Relaxed structures: Ge5SiP6

Sheets with different numbers of layers were taken from layered Ge5SiP6, stacked as in the bulk. Each sheet stands free in vacuum, and its atoms and in-plane lattice relaxed.

A sheet of Ge5SiP6 (Cm), 1 layer, relaxed in PBE+D3(BJ) (GPAW):
12
Lattice="10.7013 -0.0063 0 -0.606 3.5564 0 0 0 17.8618" pbc="T T F"
P 7.94 1.353 6.491
P 0.834 0.142 7.149
P 4.535 2.603 7.092
Si 6.714 2.974 7.551
Ge 9.874 1.683 7.79
Ge 4.429 0.755 8.562
Ge 2.084 0.355 9.166
Ge 6.687 2.969 9.97
Ge 9.847 1.678 10.259
P 5.625 0.959 10.601
P 1.428 2.073 10.65
P 8.549 3.287 11.379

A sheet of Ge5SiP6 (Cm), 2 layers, relaxed in PBE+D3(BJ) (GPAW):
24
Lattice="10.7844 -0.0033 0 -0.6097 3.578 0 0 0 23.8567" pbc="T T F"
P 7.999 1.363 6.436
P 4.578 2.621 7.028
P 0.83 0.141 7.073
Si 6.765 2.994 7.481
Ge 9.953 1.696 7.713
Ge 4.462 0.76 8.492
Ge 2.102 0.358 9.085
Ge 6.762 2.993 9.893
Ge 9.908 1.688 10.177
P 5.708 0.973 10.509
P 1.408 2.081 10.553
P 8.627 3.311 11.299
P 3.746 2.479 12.562
P 0.948 0.162 13.183
P 7.323 1.248 13.242
Si 3.135 0.534 13.618
Ge 5.667 2.807 13.875
Ge 0.205 1.876 14.634
Ge 8.632 1.471 15.231
Ge 3.094 0.527 16.033
Ge 5.675 2.808 16.334
P 1.427 2.084 16.663
P 7.967 3.199 16.712
P 4.969 0.847 17.433
